Relaxed structures: BaSrAl4

In BaSrAl4, one Sr atom in 4 was replaced by K, Ca or La. All runs used one cell of 24 atoms, in which the atoms and the lattice relaxed.

BaSrAl4 (F-43m), relaxed in r2SCAN (our DFT code):
{"group": "F-43m", "cell": {"a": 8.395}, "sites": [["Al", "16e", 0.1249, 0.1249, 0.6249], ["Ba", "4a", 0, 0, 0], ["Sr", "4c", 0.25, 0.25, 0.25]]}

BaSrAl4 (F-43m), relaxed in PBEsol (our DFT code):
{"group": "F-43m", "cell": {"a": 8.302}, "sites": [["Al", "16e", 0.1249, 0.1249, 0.6249], ["Ba", "4a", 0, 0, 0], ["Sr", "4c", 0.25, 0.25, 0.25]]}

BaSrAl4 (F-43m), relaxed in SG4 (VASP):
{"group": "F-43m", "cell": {"a": 8.302}, "sites": [["Al", "16e", 0.125, 0.125, 0.625], ["Ba", "4a", 0, 0, 0], ["Sr", "4c", 0.25, 0.25, 0.25]]}

BaSrAl4 (F-43m), relaxed in r2SCAN+SOC (our DFT code):
{"group": "F-43m", "cell": {"a": 8.395}, "sites": [["Al", "16e", 0.1249, 0.1249, 0.6249], ["Ba", "4a", 0, 0, 0], ["Sr", "4c", 0.25, 0.25, 0.25]]}

BaSrAl4 (F-43m), relaxed in HSE06 (our DFT code):
{"group": "F-43m", "cell": {"a": 8.4}, "sites": [["Al", "16e", 0.125, 0.125, 0.625], ["Ba", "4a", 0, 0, 0], ["Sr", "4c", 0.25, 0.25, 0.25]]}

BaSrAl4 (F-43m), relaxed in HISS+SOC (our DFT code):
{"group": "F-43m", "cell": {"a": 8.388}, "sites": [["Al", "16e", 0.125, 0.125, 0.625], ["Ba", "4a", 0, 0, 0], ["Sr", "4c", 0.25, 0.25, 0.25]]}

K substituting for Sr in BaSrAl4 (F-43m), 1 in 4, relaxed in r2SCAN (our DFT code):
{"group": "P-43m", "cell": {"a": 8.409}, "sites": [["Al", "4e", 0.3761, 0.3761, 0.3761], ["Al", "12i", 0.1277, 0.1277, 0.3794], ["Ba", "4e", 0.2442, 0.2442, 0.7558], ["K", "1a", 0, 0, 0], ["Sr", "3c", 0, 0.5, 0.5]]}

K substituting for Sr in BaSrAl4 (F-43m), 1 in 4, relaxed in PBEsol (our DFT code):
{"group": "P-43m", "cell": {"a": 8.315}, "sites": [["Al", "4e", 0.376, 0.376, 0.376], ["Al", "12i", 0.1274, 0.1274, 0.379], ["Ba", "4e", 0.2446, 0.2446, 0.7554], ["K", "1a", 0, 0, 0], ["Sr", "3c", 0, 0.5, 0.5]]}

K substituting for Sr in BaSrAl4 (F-43m), 1 in 4, relaxed in SG4 (VASP):
{"group": "P-43m", "cell": {"a": 8.314}, "sites": [["Al", "4e", 0.376, 0.376, 0.376], ["Al", "12i", 0.1273, 0.1273, 0.3789], ["Ba", "4e", 0.2445, 0.2445, 0.7555], ["K", "1a", 0, 0, 0], ["Sr", "3c", 0, 0.5, 0.5]]}

K substituting for Sr in BaSrAl4 (F-43m), 1 in 4, relaxed in r2SCAN+SOC (our DFT code):
{"group": "P-43m", "cell": {"a": 8.408}, "sites": [["Al", "4e", 0.3762, 0.3762, 0.3762], ["Al", "12i", 0.1276, 0.1276, 0.3792], ["Ba", "4e", 0.2442, 0.2442, 0.7558], ["K", "1a", 0, 0, 0], ["Sr", "3c", 0, 0.5, 0.5]]}

K substituting for Sr in BaSrAl4 (F-43m), 1 in 4, relaxed in HSE06 (our DFT code):
{"group": "P-43m", "cell": {"a": 8.412}, "sites": [["Al", "4e", 0.3762, 0.3762, 0.3762], ["Al", "12i", 0.1276, 0.1276, 0.3794], ["Ba", "4e", 0.2441, 0.2441, 0.7559], ["K", "1a", 0, 0, 0], ["Sr", "3c", 0, 0.5, 0.5]]}

K substituting for Sr in BaSrAl4 (F-43m), 1 in 4, relaxed in HISS+SOC (our DFT code):
{"group": "P-43m", "cell": {"a": 8.4}, "sites": [["Al", "4e", 0.3762, 0.3762, 0.3762], ["Al", "12i", 0.1276, 0.1276, 0.3794], ["Ba", "4e", 0.2442, 0.2442, 0.7558], ["K", "1a", 0, 0, 0], ["Sr", "3c", 0, 0.5, 0.5]]}

Ca substituting for Sr in BaSrAl4 (F-43m), 1 in 4, relaxed in r2SCAN (our DFT code):
{"group": "P-43m", "cell": {"a": 8.364}, "sites": [["Al", "4e", 0.3734, 0.3734, 0.3734], ["Al", "12i", 0.1232, 0.1232, 0.3722], ["Ba", "4e", 0.2507, 0.2507, 0.7493], ["Ca", "1a", 0, 0, 0], ["Sr", "3c", 0, 0.5, 0.5]]}

Ca substituting for Sr in BaSrAl4 (F-43m), 1 in 4, relaxed in PBEsol (our DFT code):
{"group": "P-43m", "cell": {"a": 8.274}, "sites": [["Al", "4e", 0.3738, 0.3738, 0.3738], ["Al", "12i", 0.1234, 0.1234, 0.3725], ["Ba", "4e", 0.2506, 0.2506, 0.7494], ["Ca", "1a", 0, 0, 0], ["Sr", "3c", 0, 0.5, 0.5]]}

Ca substituting for Sr in BaSrAl4 (F-43m), 1 in 4, relaxed in SG4 (VASP):
{"group": "P-43m", "cell": {"a": 8.274}, "sites": [["Al", "4e", 0.3738, 0.3738, 0.3738], ["Al", "12i", 0.1234, 0.1234, 0.3726], ["Ba", "4e", 0.2506, 0.2506, 0.7494], ["Ca", "1a", 0, 0, 0], ["Sr", "3c", 0, 0.5, 0.5]]}

Ca substituting for Sr in BaSrAl4 (F-43m), 1 in 4, relaxed in r2SCAN+SOC (our DFT code):
{"group": "P-43m", "cell": {"a": 8.363}, "sites": [["Al", "4e", 0.3734, 0.3734, 0.3734], ["Al", "12i", 0.1232, 0.1232, 0.3722], ["Ba", "4e", 0.2507, 0.2507, 0.7493], ["Ca", "1a", 0, 0, 0], ["Sr", "3c", 0, 0.5, 0.5]]}

Ca substituting for Sr in BaSrAl4 (F-43m), 1 in 4, relaxed in HSE06 (our DFT code):
{"group": "P-43m", "cell": {"a": 8.37}, "sites": [["Al", "4e", 0.3735, 0.3735, 0.3735], ["Al", "12i", 0.1232, 0.1232, 0.3727], ["Ba", "4e", 0.2506, 0.2506, 0.7494], ["Ca", "1a", 0, 0, 0], ["Sr", "3c", 0, 0.5, 0.5]]}

Ca substituting for Sr in BaSrAl4 (F-43m), 1 in 4, relaxed in HISS+SOC (our DFT code):
{"group": "P-43m", "cell": {"a": 8.359}, "sites": [["Al", "4e", 0.3735, 0.3735, 0.3735], ["Al", "12i", 0.1232, 0.1232, 0.3729], ["Ba", "4e", 0.2507, 0.2507, 0.7493], ["Ca", "1a", 0, 0, 0], ["Sr", "3c", 0, 0.5, 0.5]]}

La substituting for Sr in BaSrAl4 (F-43m), 1 in 4, relaxed in r2SCAN (our DFT code):
{"group": "P-43m", "cell": {"a": 8.37}, "sites": [["Al", "4e", 0.3747, 0.3747, 0.3747], ["Al", "12i", 0.1228, 0.1228, 0.37], ["Ba", "4e", 0.2526, 0.2526, 0.7474], ["La", "1a", 0, 0, 0], ["Sr", "3c", 0, 0.5, 0.5]]}

La substituting for Sr in BaSrAl4 (F-43m), 1 in 4, relaxed in PBEsol (our DFT code):
{"group": "P-43m", "cell": {"a": 8.277}, "sites": [["Al", "4e", 0.3745, 0.3745, 0.3745], ["Al", "12i", 0.1227, 0.1227, 0.3701], ["Ba", "4e", 0.2526, 0.2526, 0.7474], ["La", "1a", 0, 0, 0], ["Sr", "3c", 0, 0.5, 0.5]]}

La substituting for Sr in BaSrAl4 (F-43m), 1 in 4, relaxed in SG4 (VASP):
{"group": "P-43m", "cell": {"a": 8.276}, "sites": [["Al", "4e", 0.3745, 0.3745, 0.3745], ["Al", "12i", 0.1226, 0.1226, 0.37], ["Ba", "4e", 0.2527, 0.2527, 0.7473], ["La", "1a", 0, 0, 0], ["Sr", "3c", 0, 0.5, 0.5]]}

La substituting for Sr in BaSrAl4 (F-43m), 1 in 4, relaxed in r2SCAN+SOC (our DFT code):
{"group": "P-43m", "cell": {"a": 8.369}, "sites": [["Al", "4e", 0.3747, 0.3747, 0.3747], ["Al", "12i", 0.1228, 0.1228, 0.37], ["Ba", "4e", 0.2527, 0.2527, 0.7473], ["La", "1a", 0, 0, 0], ["Sr", "3c", 0, 0.5, 0.5]]}

La substituting for Sr in BaSrAl4 (F-43m), 1 in 4, relaxed in HSE06 (our DFT code):
{"group": "P-43m", "cell": {"a": 8.373}, "sites": [["Al", "4e", 0.3746, 0.3746, 0.3746], ["Al", "12i", 0.1224, 0.1224, 0.3695], ["Ba", "4e", 0.2535, 0.2535, 0.7465], ["La", "1a", 0, 0, 0], ["Sr", "3c", 0, 0.5, 0.5]]}

La substituting for Sr in BaSrAl4 (F-43m), 1 in 4, relaxed in HISS+SOC (our DFT code):
{"group": "P-43m", "cell": {"a": 8.363}, "sites": [["Al", "4e", 0.3747, 0.3747, 0.3747], ["Al", "12i", 0.1225, 0.1225, 0.3697], ["Ba", "4e", 0.2535, 0.2535, 0.7465], ["La", "1a", 0, 0, 0], ["Sr", "3c", 0, 0.5, 0.5]]}
